Relaxed structures: MnFe2Si

In MnFe2Si, every Mn atom was replaced by Al, Cr or Re. Each began in the structure of MnFe2Si, and the atoms and the lattice relaxed within its symmetry.

CrFe2Si (Fm-3m), spin-polarized, relaxed in PBEsol (VASP):
{"group": "Fm-3m", "cell": {"a": 5.526}, "sites": [["Cr", "4a", 0, 0, 0], ["Fe", "8c", 0.25, 0.25, 0.25], ["Si", "4b", 0, 0, 0.5]]}

ReFe2Si (Fm-3m), held on the lattice of MnFe2Si, spin-polarized, relaxed in PBEsol (VASP):
{"group": "Fm-3m", "cell": {"a": 5.522}, "sites": [["Fe", "8c", 0.25, 0.25, 0.25], ["Re", "4a", 0, 0, 0], ["Si", "4b", 0, 0, 0.5]]}
